Ti4VAl2B3 (R-3m)

The starting structure is that of Ti5Al2C3 (R-3m), with the Ti on one of its sites replaced by V, and C replaced by B.

Method
VASP relaxed the atoms and the lattice in PBE, with PBE PAW potentials (B, Al, Ti_pv, V_pv), a 520 eV cutoff, Gaussian smearing of 0.1 eV and 10×10×10 k-points along the computed cell's own vectors. The spins are collinear and spin–orbit coupling is left out, so no moment has an orbital part. An atom's moment is the part within a sphere round it, so the atoms' moments needn't add up to the cell's.

Computing times, on virtual CPUs of a shared Intel Xeon server
Method | k-points | Work | Runs | Total CPU time
PBE (VASP) | 10×10×10 | 1 cell of 10 atoms, relaxed | 6 | 11 h
A total includes any relaxation, mostly from another method's geometry, and further runs for band edges, spin states, other properties or references, whose cells and meshes can differ.

The PBE formation energy is against the pure elements, each relaxed by the same method, and has no fitted corrections. In a test on known compounds, such values lay typically 0.05 eV per atom from measured enthalpies, and over 0.18 in one case of ten. It doesn't show whether the crystal is stable against other compounds.

Structure
The crystal is trigonal, R-3m (No. 166, hexagonal axes), with a = 3.121 Å, c = 49.621 Å. These and the sites are of the conventional cell, and the computed one has 10 atoms.

Element | Site | Position | Spin moment in PBE (μB)
B | 6c | 0, 0, 0.1421 | 0.00
B | 3a | 0, 0, 0 | 0.00
Al | 6c | 0, 0, 0.4044 | 0.00
Ti | 6c | 0, 0, 0.2161 | 0.00
Ti | 6c | 0, 0, 0.3087 | 0.00
V | 3b | 0, 0, 1/2 | 0.00

Results
Net spin moment of the 10-atom cell: PBE gives 0.00 μB
Formation energy: PBE gives −0.367 eV/atom
Volume: PBE gives 13.95 Å³ per atom

In PBE the state given has no atom with a moment of 0.1 μB or more, and no gap or one of under 0.1 eV. Its spins started with sizes of 2.5 μB on V. The crystal was first relaxed from a start with parallel spins, and two other patterns of signs were then tried at that geometry. Both ended with much the same moments as the first. An order that wasn't tried may lie lower. The relaxation kept the symmetry of the atoms and their starting spins. Any distortions of under 0.02 Å were then averaged out.